Relaxed structures: TaPdTe4

Biaxial strain was applied to TaPdTe4 in the (100) plane. Positive strain is tensile. Indices refer to the conventional cell of the ordered crystal (Cm). The atoms and the rest of the lattice relaxed, so that the only stress is the imposed one.

TaPdTe4 (Cm), -1% biaxial strain in the (100) plane, relaxed in r2SCAN+rVV10 (VASP):
{"group": "Cm", "cell": {"a": 14.206, "b": 3.78, "c": 6.423, "beta": 112.82}, "sites": [["Pd", "2a", 0.4994, 0.5, 0.9958], ["Ta", "2a", 0.4897, 0, 0.597], ["Te", "2a", 0.1004, 0, 0.4573], ["Te", "2a", 0.146, 0.5, 0.9942], ["Te", "2a", 0.3457, 0.5, 0.5795], ["Te", "2a", 0.3883, 0, 0.1121]]}

TaPdTe4 (Cm), -1% biaxial strain in the (100) plane, relaxed in rev-vdW-DF2 (VASP):
{"group": "Cm", "cell": {"a": 14.044, "b": 3.765, "c": 6.393, "beta": 113.29}, "sites": [["Pd", "2a", 0.0005, 0, 0.9916], ["Ta", "2a", 0.4889, 0, 0.5993], ["Te", "2a", 0.1016, 0, 0.4597], ["Te", "2a", 0.1522, 0.5, 0.0006], ["Te", "2a", 0.341, 0.5, 0.576], ["Te", "2a", 0.3854, 0, 0.1087]]}

TaPdTe4 (Cm), -0.5% biaxial strain in the (100) plane, relaxed in r2SCAN+rVV10 (VASP):
{"group": "Cm", "cell": {"a": 14.156, "b": 3.799, "c": 6.455, "beta": 113.26}, "sites": [["Pd", "2a", 0.4994, 0.5, 0.9967], ["Ta", "2a", 0.4897, 0, 0.5961], ["Te", "2a", 0.1003, 0, 0.4579], ["Te", "2a", 0.1464, 0.5, 0.9953], ["Te", "2a", 0.3456, 0.5, 0.579], ["Te", "2a", 0.388, 0, 0.111]]}

TaPdTe4 (Cm), -0.5% biaxial strain in the (100) plane, relaxed in rev-vdW-DF2 (VASP):
{"group": "Cm", "cell": {"a": 13.999, "b": 3.784, "c": 6.426, "beta": 113.64}, "sites": [["Pd", "2a", 0.0006, 0, 0.9923], ["Ta", "2a", 0.4889, 0, 0.5986], ["Te", "2a", 0.1015, 0, 0.4602], ["Te", "2a", 0.1524, 0.5, 0.0013], ["Te", "2a", 0.341, 0.5, 0.5756], ["Te", "2a", 0.3851, 0, 0.108]]}

TaPdTe4 (Cm), +0.5% biaxial strain in the (100) plane, relaxed in r2SCAN+rVV10 (VASP):
{"group": "Cm", "cell": {"a": 14.064, "b": 3.837, "c": 6.519, "beta": 114.08}, "sites": [["Pd", "2a", 0.4995, 0.5, 0.9987], ["Ta", "2a", 0.4898, 0, 0.5941], ["Te", "2a", 0.1003, 0, 0.4588], ["Te", "2a", 0.1471, 0.5, 0.997], ["Te", "2a", 0.3457, 0.5, 0.5784], ["Te", "2a", 0.3872, 0, 0.1088]]}

TaPdTe4 (Cm), +0.5% biaxial strain in the (100) plane, relaxed in rev-vdW-DF2 (VASP):
{"group": "Cm", "cell": {"a": 13.918, "b": 3.822, "c": 6.49, "beta": 114.35}, "sites": [["Pd", "2a", 0.4993, 0.5, 0.0062], ["Ta", "2a", 0.0111, 0.5, 0.4029], ["Te", "2a", 0.1153, 0.5, 0.8935], ["Te", "2a", 0.1589, 0, 0.4251], ["Te", "2a", 0.3471, 0, 0.9975], ["Te", "2a", 0.3987, 0.5, 0.539]]}

TaPdTe4 (Cm), +1% biaxial strain in the (100) plane, relaxed in r2SCAN+rVV10 (VASP):
{"group": "Cm", "cell": {"a": 14.019, "b": 3.856, "c": 6.552, "beta": 114.47}, "sites": [["Pd", "2a", 0.4995, 0.5, 0.9998], ["Ta", "2a", 0.4898, 0, 0.5931], ["Te", "2a", 0.1003, 0, 0.4593], ["Te", "2a", 0.1473, 0.5, 0.9976], ["Te", "2a", 0.3458, 0.5, 0.5782], ["Te", "2a", 0.3868, 0, 0.1079]]}

TaPdTe4 (Cm), +1% biaxial strain in the (100) plane, relaxed in rev-vdW-DF2 (VASP):
{"group": "Cm", "cell": {"a": 13.881, "b": 3.841, "c": 6.522, "beta": 114.7}, "sites": [["Pd", "2a", 0.0008, 0, 0.9947], ["Ta", "2a", 0.4889, 0, 0.5963], ["Te", "2a", 0.1012, 0, 0.4615], ["Te", "2a", 0.153, 0.5, 0.0029], ["Te", "2a", 0.3411, 0.5, 0.5747], ["Te", "2a", 0.3845, 0, 0.1058]]}

TaPdTe4 (Cm), +1% biaxial strain in the (100) plane, other dimensions held, relaxed in r2SCAN+rVV10 (VASP):
{"group": "Cm", "cell": {"a": 14.132, "b": 3.856, "c": 6.552, "beta": 113.88}, "sites": [["Pd", "2a", 0.4993, 0.5, 0.9995], ["Ta", "2a", 0.49, 0, 0.5936], ["Te", "2a", 0.0996, 0, 0.4579], ["Te", "2a", 0.1451, 0.5, 0.9946], ["Te", "2a", 0.3471, 0.5, 0.5797], ["Te", "2a", 0.3886, 0, 0.1106]]}

TaPdTe4 (Cm), +1% biaxial strain in the (100) plane, other dimensions held, relaxed in rev-vdW-DF2 (VASP):
{"group": "Cm", "cell": {"a": 13.98, "b": 3.841, "c": 6.523, "beta": 114.21}, "sites": [["Pd", "2a", 0.0004, 0, 0.9944], ["Ta", "2a", 0.4891, 0, 0.5968], ["Te", "2a", 0.1007, 0, 0.4602], ["Te", "2a", 0.1511, 0.5, 0.0005], ["Te", "2a", 0.3423, 0.5, 0.5758], ["Te", "2a", 0.3859, 0, 0.1081]]}
